Relaxed structures: Cd5SSeTe3

In Cd5SSeTe3, every Cd atom was replaced by Mg, Ge or Pb. Each began in the structure of Cd5SSeTe3, and the atoms and the lattice relaxed within its symmetry.

Cd5SSeTe3 (R3m), relaxed in BEEF-vdW (VASP):
{"group": "R3m", "cell": {"a": 4.571, "c": 55.988}, "sites": [["Cd", "3a", 0, 0, 0.2008], ["Cd", "3a", 0, 0, 0.4006], ["Cd", "3a", 0, 0, 0.6049], ["Cd", "3a", 0, 0, 0.7968], ["Cd", "3a", 0, 0, 0.9964], ["S", "3a", 0, 0, 0.9502], ["Se", "3a", 0, 0, 0.7485], ["Te", "3a", 0, 0, 0.1494], ["Te", "3a", 0, 0, 0.349], ["Te", "3a", 0, 0, 0.5533]]}

Mg5SSeTe3 (R3m), relaxed in BEEF-vdW (VASP):
{"group": "R3m", "cell": {"a": 4.421, "c": 54.468}, "sites": [["Mg", "3a", 0, 0, 0.0042], ["Mg", "3a", 0, 0, 0.204], ["Mg", "3a", 0, 0, 0.3944], ["Mg", "3a", 0, 0, 0.5992], ["Mg", "3a", 0, 0, 0.7991], ["S", "3a", 0, 0, 0.0494], ["Se", "3a", 0, 0, 0.2518], ["Te", "3a", 0, 0, 0.4461], ["Te", "3a", 0, 0, 0.651], ["Te", "3a", 0, 0, 0.8509]]}

Ge5SSeTe3 (R3m), unstable to distortion according to a learned potential, relaxed in HSE06 (our DFT code) (doubtful: two programs disagree under PBEsol):
{"group": "R3m", "cell": {"a": 3.81, "c": 84.984}, "sites": [["Ge", "3a", 0, 0, 0.0131], ["Ge", "3a", 0, 0, 0.2004], ["Ge", "3a", 0, 0, 0.3772], ["Ge", "3a", 0, 0, 0.6048], ["Ge", "3a", 0, 0, 0.7916], ["S", "3a", 0, 0, 0.0577], ["Se", "3a", 0, 0, 0.2554], ["Te", "3a", 0, 0, 0.4398], ["Te", "3a", 0, 0, 0.6614], ["Te", "3a", 0, 0, 0.8486]]}

Ge5SSeTe3 (R3m), unstable to distortion according to a learned potential, relaxed in PBEsol (our DFT code) (doubtful: two programs disagree under PBEsol):
{"group": "R3m", "cell": {"a": 3.778, "c": 75.105}, "sites": [["Ge", "3a", 0, 0, 0.0132], ["Ge", "3a", 0, 0, 0.2018], ["Ge", "3a", 0, 0, 0.378], ["Ge", "3a", 0, 0, 0.6061], ["Ge", "3a", 0, 0, 0.7922], ["S", "3a", 0, 0, 0.0607], ["Se", "3a", 0, 0, 0.2543], ["Te", "3a", 0, 0, 0.4377], ["Te", "3a", 0, 0, 0.6587], ["Te", "3a", 0, 0, 0.8473]]}

Ge5SSeTe3 (R3m), unstable to distortion according to a learned potential, relaxed in r2SCAN (our DFT code) (doubtful: two programs disagree under PBEsol):
{"group": "R3m", "cell": {"a": 3.819, "c": 79.881}, "sites": [["Ge", "3a", 0, 0, 0.208], ["Ge", "3a", 0, 0, 0.3948], ["Ge", "3a", 0, 0, 0.6214], ["Ge", "3a", 0, 0, 0.799], ["Ge", "3a", 0, 0, 0.9878], ["S", "3a", 0, 0, 0.9399], ["Se", "3a", 0, 0, 0.7453], ["Te", "3a", 0, 0, 0.152], ["Te", "3a", 0, 0, 0.3407], ["Te", "3a", 0, 0, 0.561]]}

Ge5SSeTe3 (R3m), unstable to distortion according to a learned potential, relaxed in BEEF-vdW (VASP):
{"group": "R3m", "cell": {"a": 3.89, "c": 80.39}, "sites": [["Ge", "3a", 0, 0, 0.2065], ["Ge", "3a", 0, 0, 0.3957], ["Ge", "3a", 0, 0, 0.6208], ["Ge", "3a", 0, 0, 0.7986], ["Ge", "3a", 0, 0, 0.9891], ["S", "3a", 0, 0, 0.9394], ["Se", "3a", 0, 0, 0.7462], ["Te", "3a", 0, 0, 0.1518], ["Te", "3a", 0, 0, 0.3422], ["Te", "3a", 0, 0, 0.5597]]}

Pb5SSeTe3 (R3m), unstable to distortion according to a learned potential, relaxed in HSE06 (our DFT code):
{"group": "R3m", "cell": {"a": 4.323, "c": 78.099}, "sites": [["Pb", "3a", 0, 0, 0.1996], ["Pb", "3a", 0, 0, 0.3988], ["Pb", "3a", 0, 0, 0.602], ["Pb", "3a", 0, 0, 0.7963], ["Pb", "3a", 0, 0, 0.996], ["S", "3a", 0, 0, 0.9507], ["Se", "3a", 0, 0, 0.7501], ["Te", "3a", 0, 0, 0.1512], ["Te", "3a", 0, 0, 0.3509], ["Te", "3a", 0, 0, 0.5545]]}

Pb5SSeTe3 (R3m), unstable to distortion according to a learned potential, relaxed in BEEF-vdW (VASP):
{"group": "R3m", "cell": {"a": 4.465, "c": 76.393}, "sites": [["Pb", "3a", 0, 0, 0.1995], ["Pb", "3a", 0, 0, 0.3987], ["Pb", "3a", 0, 0, 0.6022], ["Pb", "3a", 0, 0, 0.7959], ["Pb", "3a", 0, 0, 0.9955], ["S", "3a", 0, 0, 0.9509], ["Se", "3a", 0, 0, 0.7502], ["Te", "3a", 0, 0, 0.1513], ["Te", "3a", 0, 0, 0.351], ["Te", "3a", 0, 0, 0.5549]]}
